Relaxed structures: Ta2Ru3Co3

In Ta2Ru3Co3, one Co atom in 12 (next to 4 Co, 4 Ru and 4 Ta) was replaced by Fe, Ir or Pt. All runs used one cell of 32 atoms, in which the atoms and the lattice relaxed.

Ta2Ru3Co3 (P-4m2), relaxed in HSE06:
{"group": "P-4m2", "cell": {"a": 3.753, "c": 7.394}, "sites": [["Co", "1c", 0.5, 0.5, 0.5], ["Co", "2g", 0, 0.5, 0.2593], ["Ru", "1b", 0.5, 0.5, 0], ["Ru", "2g", 0, 0.5, 0.7449], ["Ta", "1a", 0, 0, 0], ["Ta", "1d", 0, 0, 0.5]]}

Ta2Ru3Co3 (P-4m2), relaxed in HSE12s:
{"group": "P-4m2", "cell": {"a": 3.735, "c": 7.413}, "sites": [["Co", "1c", 0.5, 0.5, 0.5], ["Co", "2g", 0, 0.5, 0.2603], ["Ru", "1b", 0.5, 0.5, 0], ["Ru", "2g", 0, 0.5, 0.744], ["Ta", "1a", 0, 0, 0], ["Ta", "1d", 0, 0, 0.5]]}

Fe substituting for Co (next to 4 Co, 4 Ru and 4 Ta) in Ta2Ru3Co3 (P-4m2), 1 in 12, spin-polarized, relaxed in r2SCAN:
{"group": "I-4m2", "cell": {"a": 7.546, "c": 15.205}, "sites": [["Co", "2d", 0, 0.5, 0.75], ["Co", "4e", 0, 0, 0.2508], ["Co", "8i", 0, 0.2463, 0.3719], ["Co", "8i", 0, 0.2502, 0.8724], ["Fe", "2c", 0, 0.5, 0.25], ["Ru", "2a", 0, 0, 0], ["Ru", "2b", 0, 0, 0.5], ["Ru", "4f", 0, 0.5, 0.0022], ["Ru", "8i", 0, 0.2474, 0.1294], ["Ru", "8i", 0, 0.2524, 0.6274], ["Ta", "8g", 0.2482, 0.2482, 0], ["Ta", "8h", 0.2449, 0.2551, 0.75]]}

Fe substituting for Co (next to 4 Co, 4 Ru and 4 Ta) in Ta2Ru3Co3 (P-4m2), 1 in 12, spin-polarized, relaxed in PBEsol:
{"group": "I-4m2", "cell": {"a": 7.497, "c": 14.856}, "sites": [["Co", "2d", 0, 0.5, 0.75], ["Co", "4e", 0, 0, 0.2501], ["Co", "8i", 0, 0.2492, 0.3716], ["Co", "8i", 0, 0.2504, 0.8721], ["Fe", "2c", 0, 0.5, 0.25], ["Ru", "2a", 0, 0, 0], ["Ru", "2b", 0, 0, 0.5], ["Ru", "4f", 0, 0.5, 0.001], ["Ru", "8i", 0, 0.2497, 0.1286], ["Ru", "8i", 0, 0.2501, 0.6276], ["Ta", "8g", 0.2498, 0.2498, 0], ["Ta", "8h", 0.2484, 0.2516, 0.75]]}

Ir substituting for Co (next to 4 Co, 4 Ru and 4 Ta) in Ta2Ru3Co3 (P-4m2), 1 in 12, relaxed in r2SCAN:
{"group": "I-4m2", "cell": {"a": 7.545, "c": 14.961}, "sites": [["Co", "2d", 0, 0.5, 0.75], ["Co", "4e", 0, 0, 0.2496], ["Co", "8i", 0, 0.2478, 0.3728], ["Co", "8i", 0, 0.2507, 0.8719], ["Ir", "2c", 0, 0.5, 0.25], ["Ru", "2a", 0, 0, 0], ["Ru", "2b", 0, 0, 0.5], ["Ru", "4f", 0, 0.5, 0.0001], ["Ru", "8i", 0, 0.2453, 0.1265], ["Ru", "8i", 0, 0.2499, 0.6276], ["Ta", "8g", 0.2495, 0.2495, 0.5], ["Ta", "8h", 0.2465, 0.2535, 0.75]]}

Ir substituting for Co (next to 4 Co, 4 Ru and 4 Ta) in Ta2Ru3Co3 (P-4m2), 1 in 12, relaxed in PBEsol:
{"group": "I-4m2", "cell": {"a": 7.511, "c": 14.915}, "sites": [["Co", "2d", 0, 0.5, 0.75], ["Co", "4e", 0, 0, 0.2496], ["Co", "8i", 0, 0.2478, 0.373], ["Co", "8i", 0, 0.2506, 0.8723], ["Ir", "2c", 0, 0.5, 0.25], ["Ru", "2a", 0, 0, 0], ["Ru", "2b", 0, 0, 0.5], ["Ru", "4f", 0, 0.5, 0.0002], ["Ru", "8i", 0, 0.2454, 0.1266], ["Ru", "8i", 0, 0.2499, 0.6273], ["Ta", "8g", 0.2496, 0.2496, 0.5], ["Ta", "8h", 0.2463, 0.2537, 0.75]]}

Pt substituting for Co (next to 4 Co, 4 Ru and 4 Ta) in Ta2Ru3Co3 (P-4m2), 1 in 12, relaxed in r2SCAN:
{"group": "I-4m2", "cell": {"a": 7.558, "c": 14.934}, "sites": [["Co", "2d", 0, 0.5, 0.75], ["Co", "4e", 0, 0, 0.2498], ["Co", "8i", 0, 0.2472, 0.3728], ["Co", "8i", 0, 0.2513, 0.8717], ["Pt", "2c", 0, 0.5, 0.25], ["Ru", "2a", 0, 0, 0], ["Ru", "2b", 0, 0, 0.5], ["Ru", "4f", 0, 0.5, 0.0006], ["Ru", "8i", 0, 0.2438, 0.126], ["Ru", "8i", 0, 0.2501, 0.6275], ["Ta", "8g", 0.2494, 0.2494, 0.5], ["Ta", "8h", 0.2447, 0.2553, 0.75]]}

Pt substituting for Co (next to 4 Co, 4 Ru and 4 Ta) in Ta2Ru3Co3 (P-4m2), 1 in 12, relaxed in PBEsol:
{"group": "I-4m2", "cell": {"a": 7.525, "c": 14.883}, "sites": [["Co", "2d", 0, 0.5, 0.75], ["Co", "4e", 0, 0, 0.2498], ["Co", "8i", 0, 0.2473, 0.3731], ["Co", "8i", 0, 0.2513, 0.8722], ["Pt", "2c", 0, 0.5, 0.25], ["Ru", "2a", 0, 0, 0], ["Ru", "2b", 0, 0, 0.5], ["Ru", "4f", 0, 0.5, 0.0006], ["Ru", "8i", 0, 0.2439, 0.1261], ["Ru", "8i", 0, 0.25, 0.6273], ["Ta", "8g", 0.2495, 0.2495, 0.5], ["Ta", "8h", 0.2448, 0.2552, 0.75]]}

Pt substituting for Co (next to 4 Co, 4 Ru and 4 Ta) in Ta2Ru3Co3 (P-4m2), 1 in 12, relaxed in HSE06:
{"group": "I-4m2", "cell": {"a": 7.535, "c": 14.853}, "sites": [["Co", "2d", 0, 0.5, 0.75], ["Co", "4e", 0, 0, 0.2495], ["Co", "8i", 0, 0.247, 0.3718], ["Co", "8i", 0, 0.2509, 0.8706], ["Pt", "2c", 0, 0.5, 0.25], ["Ru", "2a", 0, 0, 0], ["Ru", "2b", 0, 0, 0.5], ["Ru", "4f", 0, 0.5, 0.0007], ["Ru", "8i", 0, 0.2442, 0.1251], ["Ru", "8i", 0, 0.2502, 0.6273], ["Ta", "8g", 0.2488, 0.2488, 0.5], ["Ta", "8h", 0.2447, 0.2553, 0.75]]}

Pt substituting for Co (next to 4 Co, 4 Ru and 4 Ta) in Ta2Ru3Co3 (P-4m2), 1 in 12, relaxed in HSE12s:
{"group": "I-4m2", "cell": {"a": 7.498, "c": 14.911}, "sites": [["Co", "2d", 0, 0.5, 0.75], ["Co", "4e", 0, 0, 0.2486], ["Co", "8i", 0, 0.2476, 0.3711], ["Co", "8i", 0, 0.251, 0.8707], ["Pt", "2c", 0, 0.5, 0.25], ["Ru", "2a", 0, 0, 0], ["Ru", "2b", 0, 0, 0.5], ["Ru", "4f", 0, 0.5, 0.0013], ["Ru", "8i", 0, 0.2448, 0.1246], ["Ru", "8i", 0, 0.2507, 0.6287], ["Ta", "8g", 0.2474, 0.2474, 0.5], ["Ta", "8h", 0.2443, 0.2557, 0.75]]}
